Cubic Ti6RuPd from first principles

Ti6RuPd was derived from V6RhPd (Pm-3) by replacing V by Ti, then replacing Rh by Ru.

Method
We optimised the atoms and lattice with plane-wave PBEsol in our DFT code, keeping the symmetry. For comparison we relaxed it with the hybrid HSE06 (our DFT code), the machine-learned potential MACE-MPA-0 and r2SCAN (our DFT code).

Computing times, on virtual CPUs of a shared AMD EPYC server
Method | k-points | One run
PBEsol (our DFT code) | 8×8×8 | 30 s on 1 CPU
r2SCAN (our DFT code) | 8×8×8 | 27 s on 1 CPU
MS-PBEl (VASP) | 8×8×8 | not given
HSE12s (our DFT code) | 7×7×7 | 48 s on 6 CPUs
HSE06 (our DFT code) | 7×7×7 | 31 s on 6 CPUs
MACE-MPA-0 | n/a | under 1 s on 1 CPU
One run is the wall time to compute the 8-atom cell from scratch, at fixed geometry with those k-points, plus any analysis of its bands, orbitals and charges, which differs between methods.

HSE06 tends to make a metal's bands too wide and its moments too large, so a GGA is often nearer to measurement. The density of states is a broadened average over interpolated bands, and can be 20% or more from the value at the Fermi level itself.

Structure
The crystal is cubic (Pm-3). Its primitive cell in extended XYZ format, in Å:
8
Lattice="4.9739 0 0 0 4.9739 0 0 0 4.9739" pbc="T T T"
Ti 1.242 0 2.487
Ti 3.732 0 2.487
Ti 2.487 1.242 0
Ti 2.487 3.732 0
Ti 0 2.487 1.242
Ti 0 2.487 3.732
Ru 0 0 0
Pd 2.487 2.487 2.487

Properties
Method | Formation energy (eV/atom) | Volume per atom (Å³) | Density of states at E_F (states/eV per atom) | Highest phonon at Γ (cm⁻¹)
PBEsol | −0.323 | 15.38 | 1.37 | 303
HSE06 | −0.308 | 15.68 | 0.80 | 312
MACE-MPA-0 | −0.330 | 15.65 | n/a | 279
r2SCAN | −0.312 | 15.80 | 1.30 | 301

It has no band gap in PBEsol, and the states at the Fermi level are mainly Ti d. It has none in HSE12s or HSE06 either.

Stability
At 0 K, PBEsol finds it unstable against strain, though LDA in the program VASP finds no imaginary vibration at the zone centre.